Relaxed structures: AlBAs2

In AlBAs2, every As atom was replaced by P or Sb. Each began in the structure of AlBAs2, and the atoms and the lattice relaxed within its symmetry.

AlBAs2 (P-4m2), relaxed in LDA (VASP):
{"group": "P-4m2", "cell": {"a": 3.629, "c": 10.706}, "sites": [["Al", "2g", 0, 0.5, 0.3572], ["As", "1a", 0, 0, 0], ["As", "1d", 0, 0, 0.5], ["As", "2f", 0.5, 0.5, 0.2116], ["B", "2g", 0, 0.5, 0.894]]}

AlBAs2 (P-4m2), relaxed in rMS-RPBEl (VASP):
{"group": "P-4m2", "cell": {"a": 3.684, "c": 10.838}, "sites": [["Al", "2g", 0, 0.5, 0.3577], ["As", "1a", 0, 0, 0], ["As", "1d", 0, 0, 0.5], ["As", "2f", 0.5, 0.5, 0.2128], ["B", "2g", 0, 0.5, 0.8937]]}

AlBAs2 (P-4m2), relaxed in r2SCAN0 (VASP):
{"group": "P-4m2", "cell": {"a": 3.634, "c": 10.717}, "sites": [["Al", "2g", 0, 0.5, 0.358], ["As", "1a", 0, 0, 0], ["As", "1d", 0, 0, 0.5], ["As", "2f", 0.5, 0.5, 0.2133], ["B", "2g", 0, 0.5, 0.8933]]}

AlBP2 (P-4m2), relaxed in HSE06 (our DFT code):
{"group": "P-4m2", "cell": {"a": 3.483, "c": 10.357}, "sites": [["Al", "2g", 0, 0.5, 0.3561], ["B", "2g", 0, 0.5, 0.8951], ["P", "1a", 0, 0, 0], ["P", "1d", 0, 0, 0.5], ["P", "2f", 0.5, 0.5, 0.2093]]}

AlBP2 (P-4m2), relaxed in r2SCAN (our DFT code):
{"group": "P-4m2", "cell": {"a": 3.494, "c": 10.365}, "sites": [["Al", "2g", 0, 0.5, 0.3565], ["B", "2g", 0, 0.5, 0.8947], ["P", "1a", 0, 0, 0], ["P", "1d", 0, 0, 0.5], ["P", "2f", 0.5, 0.5, 0.2101]]}

AlBP2 (P-4m2), relaxed in r2SCAN+D3(BJ)-ATM (our DFT code):
{"group": "P-4m2", "cell": {"a": 3.482, "c": 10.338}, "sites": [["Al", "2g", 0, 0.5, 0.3564], ["B", "2g", 0, 0.5, 0.8948], ["P", "1a", 0, 0, 0], ["P", "1d", 0, 0, 0.5], ["P", "2f", 0.5, 0.5, 0.2099]]}

AlBP2 (P-4m2), relaxed in rMS-RPBEl (VASP):
{"group": "P-4m2", "cell": {"a": 3.507, "c": 10.415}, "sites": [["Al", "2g", 0, 0.5, 0.3563], ["B", "2g", 0, 0.5, 0.895], ["P", "1a", 0, 0, 0], ["P", "1d", 0, 0, 0.5], ["P", "2f", 0.5, 0.5, 0.2097]]}

AlBP2 (P-4m2), relaxed in r2SCAN0 (VASP):
{"group": "P-4m2", "cell": {"a": 3.471, "c": 10.327}, "sites": [["Al", "2g", 0, 0.5, 0.3565], ["B", "2g", 0, 0.5, 0.8948], ["P", "1a", 0, 0, 0], ["P", "1d", 0, 0, 0.5], ["P", "2f", 0.5, 0.5, 0.21]]}

AlBSb2 (P-4m2), relaxed in HSE06 (our DFT code):
{"group": "P-4m2", "cell": {"a": 3.991, "c": 11.66}, "sites": [["Al", "2g", 0, 0.5, 0.3579], ["B", "2g", 0, 0.5, 0.894], ["Sb", "1a", 0, 0, 0], ["Sb", "1d", 0, 0, 0.5], ["Sb", "2f", 0.5, 0.5, 0.2136]]}

AlBSb2 (P-4m2), relaxed in PBEsol (GPAW):
{"group": "P-4m2", "cell": {"a": 3.979, "c": 11.627}, "sites": [["Al", "2g", 0, 0.5, 0.3573], ["B", "2g", 0, 0.5, 0.8946], ["Sb", "1a", 0, 0, 0], ["Sb", "1d", 0, 0, 0.5], ["Sb", "2f", 0.5, 0.5, 0.2124]]}

AlBSb2 (P-4m2), relaxed in r2SCAN (our DFT code):
{"group": "P-4m2", "cell": {"a": 4.009, "c": 11.677}, "sites": [["Al", "2g", 0, 0.5, 0.3582], ["B", "2g", 0, 0.5, 0.8938], ["Sb", "1a", 0, 0, 0], ["Sb", "1d", 0, 0, 0.5], ["Sb", "2f", 0.5, 0.5, 0.2144]]}

AlBSb2 (P-4m2), relaxed in LDA (VASP):
{"group": "P-4m2", "cell": {"a": 3.968, "c": 11.591}, "sites": [["Al", "2g", 0, 0.5, 0.3574], ["B", "2g", 0, 0.5, 0.8945], ["Sb", "1a", 0, 0, 0], ["Sb", "1d", 0, 0, 0.5], ["Sb", "2f", 0.5, 0.5, 0.2126]]}

AlBSb2 (P-4m2), relaxed in r2SCAN+D3(BJ)-ATM (our DFT code):
{"group": "P-4m2", "cell": {"a": 3.994, "c": 11.639}, "sites": [["Al", "2g", 0, 0.5, 0.3582], ["B", "2g", 0, 0.5, 0.8939], ["Sb", "1a", 0, 0, 0], ["Sb", "1d", 0, 0, 0.5], ["Sb", "2f", 0.5, 0.5, 0.2144]]}

AlBSb2 (P-4m2), relaxed in rMS-RPBEl (VASP):
{"group": "P-4m2", "cell": {"a": 4.032, "c": 11.756}, "sites": [["Al", "2g", 0, 0.5, 0.3578], ["B", "2g", 0, 0.5, 0.8941], ["Sb", "1a", 0, 0, 0], ["Sb", "1d", 0, 0, 0.5], ["Sb", "2f", 0.5, 0.5, 0.2136]]}

AlBSb2 (P-4m2), relaxed in r2SCAN0 (VASP):
{"group": "P-4m2", "cell": {"a": 3.978, "c": 11.641}, "sites": [["Al", "2g", 0, 0.5, 0.3582], ["B", "2g", 0, 0.5, 0.8937], ["Sb", "1a", 0, 0, 0], ["Sb", "1d", 0, 0, 0.5], ["Sb", "2f", 0.5, 0.5, 0.2144]]}

AlBP2 (P-4m2), held on the lattice of AlBAs2, relaxed in HSE06 (our DFT code):
{"group": "P-4m2", "cell": {"a": 3.652, "c": 10.765}, "sites": [["Al", "2g", 0, 0.5, 0.3571], ["B", "2g", 0, 0.5, 0.8941], ["P", "1a", 0, 0, 0], ["P", "1d", 0, 0, 0.5], ["P", "2f", 0.5, 0.5, 0.2117]]}

AlBP2 (P-4m2), held on the lattice of AlBAs2, relaxed in PBEsol (GPAW):
{"group": "P-4m2", "cell": {"a": 3.652, "c": 10.777}, "sites": [["Al", "2g", 0, 0.5, 0.3566], ["B", "2g", 0, 0.5, 0.8946], ["P", "1a", 0, 0, 0], ["P", "1d", 0, 0, 0.5], ["P", "2f", 0.5, 0.5, 0.2103]]}

AlBP2 (P-4m2), held on the lattice of AlBAs2, relaxed in r2SCAN (our DFT code):
{"group": "P-4m2", "cell": {"a": 3.662, "c": 10.762}, "sites": [["Al", "2g", 0, 0.5, 0.3576], ["B", "2g", 0, 0.5, 0.8936], ["P", "1a", 0, 0, 0], ["P", "1d", 0, 0, 0.5], ["P", "2f", 0.5, 0.5, 0.2127]]}

AlBP2 (P-4m2), held on the lattice of AlBAs2, relaxed in r2SCAN+D3(BJ)-ATM (our DFT code):
{"group": "P-4m2", "cell": {"a": 3.649, "c": 10.732}, "sites": [["Al", "2g", 0, 0.5, 0.3575], ["B", "2g", 0, 0.5, 0.8937], ["P", "1a", 0, 0, 0], ["P", "1d", 0, 0, 0.5], ["P", "2f", 0.5, 0.5, 0.2126]]}

AlBP2 (P-4m2), held on the lattice of AlBAs2, relaxed in rMS-RPBEl (VASP):
{"group": "P-4m2", "cell": {"a": 3.684, "c": 10.838}, "sites": [["Al", "2g", 0, 0.5, 0.3574], ["B", "2g", 0, 0.5, 0.8939], ["P", "1a", 0, 0, 0], ["P", "1d", 0, 0, 0.5], ["P", "2f", 0.5, 0.5, 0.2124]]}

AlBP2 (P-4m2), held on the lattice of AlBAs2, relaxed in r2SCAN0 (VASP):
{"group": "P-4m2", "cell": {"a": 3.634, "c": 10.718}, "sites": [["Al", "2g", 0, 0.5, 0.3574], ["B", "2g", 0, 0.5, 0.8938], ["P", "1a", 0, 0, 0], ["P", "1d", 0, 0, 0.5], ["P", "2f", 0.5, 0.5, 0.2124]]}
